Crystal record: FeAu2Sb (I4/mmm)

FeAu2Sb was built from FeRh2Sb (I4/mmm) by replacing Rh by Au.

How was it computed?
Structure relaxed by PBEsol in our DFT code. Also run on that structure: TM (VASP). Relaxed separately: the hybrid HSE06 (our DFT code) and the machine-learned potential SevenNet-l3i5.

Computing times, on virtual CPUs of a shared Intel Xeon server
Method | k-points | One run
PBEsol (our DFT code) | 12×12×12 | 3.4 min on 1 CPU
TM (VASP) | 12×12×12 | not given
r2SCAN (our DFT code) | 12×12×12 | 1.9 min on 2 CPUs
HSE06 (our DFT code) | 10×10×10 | 1.9 min on 16 CPUs
HSE12s (our DFT code) | 10×10×10 | 1.9 min on 16 CPUs
SevenNet-l3i5 | n/a | under 1 s on 1 CPU
PBEsol+DMFT (w2dynamics) | 14×14×14 | not given
One run is the wall time to compute the 4-atom cell from scratch, at fixed geometry with those k-points, plus any analysis of its bands, orbitals and charges, which differs between methods. DMFT's k-points and times are for primitive cells, which can have fewer atoms, and one run covers its bands and all the iterations of its loop.

A machine-learned potential finds that this structure, once disturbed, distorts and gains at least 81 meV per atom. The Fermi velocity is from interpolated bands, which at times puts it 10 to 20% too low. HSE06 tends to make a metal's bands too wide and its moments too large, so a GGA is often nearer to measurement. TM is Tao and Mo's meta-GGA, which comes from an expansion of the density matrix. The density of states is a broadened average over interpolated bands, and can be 20% or more from the value at the Fermi level itself. Bulk FeAu2Sb was computed with parallel spins. At its relaxed geometry under PBEsol, the lower of two antiparallel starts ends about 30 meV per magnetic atom lower, so the moment, gap and stability given are not the ground state's.

What does the calculation predict?
Property | PBEsol | HSE06 | SevenNet-l3i5 | TM
Formation energy (eV/atom) | 0.252 | n/a | 0.253 | n/a
Spin moment per atom (μB) | 0.69 | 0.89 | n/a | 0.71
Volume per atom (Å³) | 17.35 | n/a | 18.14 | n/a
Density of states at E_F (states/eV per atom) | 1.11 | 0.36 | n/a | 0.66
Highest phonon at Γ (cm⁻¹) | 141 | n/a | 150 | n/a
Mean Fermi velocity (10⁵ m/s) | 3.0 | n/a | n/a | 4.9

It has no band gap in PBEsol, and the states at the Fermi level are mainly Fe d. It has none in HSE06 or HSE12s either. Dynamical mean-field theory (PBEsol+DMFT in w2dynamics; U = 6.6 eV and J = 0.82 eV on Fe d; a static U of 2 eV on Sb p) describes the paramagnet at 600 K. Such results depend on U and J, and some true Mott insulators stay metals. The paramagnet is a metal whose carriers scatter strongly off the large moments of Fe, so no mass enhancement is given. It has unscreened d moments of up to 2.5 μB.

What is known of its stability?
At 0 K, PBEsol finds it unstable against strain. In PBEsol it is unstable against its elements.

Where are the atoms?
The crystal is tetragonal, I4/mmm (No. 139), with a = 3.981 Å, c = 8.758 Å. Its sites are Fe 2a (0, 0, 0); Au 4d (0, 1/2, 1/4); Sb 2b (0, 0, 1/2).